Crystal record: SnWS4 (P-4m2)

SnWS4 was built from SnS2 (Fd-3m) by making a 2 + 2 superlattice of Sn and Ti (001) planes, then replacing Ti by W.

How was it computed?
The geometry is from r2SCAN (VASP, 450 eV cutoff) under symmetry constraints. Single-point runs followed with TPSS (VASP). Values from PBEsol (VASP) and the machine-learned potential PET-OMat-S follow a separate relaxation.

Computing times, on virtual CPUs of a shared Intel Xeon server
Method | k-points | One run
r2SCAN (VASP) | 5×5×3 | 3.5 min on 6 CPUs
PBEsol (VASP) | 5×5×3 | 3.6 min on 2 CPUs
TPSS (VASP) | 5×5×3 | 8.6 min on 2 CPUs
HSE06 (VASP) | 3×3×2 | 23 min on 16 CPUs
PET-OMat-S | n/a | under 1 s on 1 CPU
One run is the wall time to compute the 24-atom cell from scratch, at fixed geometry with those k-points, plus any analysis of its bands, orbitals and charges, which differs between methods.

The formation energy's elemental references include the S8 molecule. The density of states is a broadened average over interpolated bands, and can be 20% or more from the value at the Fermi level itself.

Where are the atoms?
{"space_group": "P-4m2 (No. 115)", "abc_angstrom": [7.055, 7.055, 9.988], "angles": [90, 90, 90], "sites": [["S", "4k", 0.2431, 0.5, 0.1363], ["S", "4j", 0, 0.2576, 0.3759], ["S", "4j", 0.2761, 0, 0.107], ["S", "4k", 0.5, 0.2573, 0.3487], ["W", "4k", 0.5, 0.2842, 0.0967], ["Sn", "4j", 0.2495, 0, 0.3628]]}

What does the calculation predict?
Property | Method and value
Formation energy (eV/atom) | r2SCAN gives −0.567, PBEsol gives −0.532, PET-OMat-S gives −0.475
Volume per atom (Å³) | r2SCAN gives 20.71, PBEsol gives 20.09, PET-OMat-S gives 21.33
Bulk modulus (GPa) | PET-OMat-S gives 55
Density of states within 0.4 eV of E_F (states/eV per atom) | r2SCAN gives 0.30, PBEsol gives 0.35, TPSS gives 0.35

It has no band gap in r2SCAN, and the states at the Fermi level are mainly W d and S p.

What is known of its stability?
At 0 K, PET-OMat-S finds no imaginary vibration at the zone centre.